Relaxed structures: ZrSSe

In a sheet of ZrSSe, every Zr atom was replaced by Ti, Ge or Hf. Each began in the structure of ZrSSe, and the atoms and the in-plane lattice relaxed within its symmetry.

A sheet of TiSSe, relaxed in PBEsol (Quantum ESPRESSO):
6
Lattice="3.3917 0 0 0 5.9102 0 0 0 16.0951" pbc="T T F"
Se 0 3.94 6.451
S 1.696 0.993 6.664
Ti 0 0 8.048
Ti 1.696 2.955 8.048
S 1.696 4.917 9.431
Se 0 1.97 9.644

A sheet of TiSSe, held on the lattice of ZrSSe, relaxed in PBEsol (Quantum ESPRESSO):
6
Lattice="3.6864 0 0 0 6.3717 0 0 0 16.3031" pbc="T T F"
Se 0 4.238 6.68
S 1.843 1.071 6.898
Ti 0 0 8.152
Ti 1.843 3.186 8.152
S 1.843 5.3 9.405
Se 0 2.133 9.623
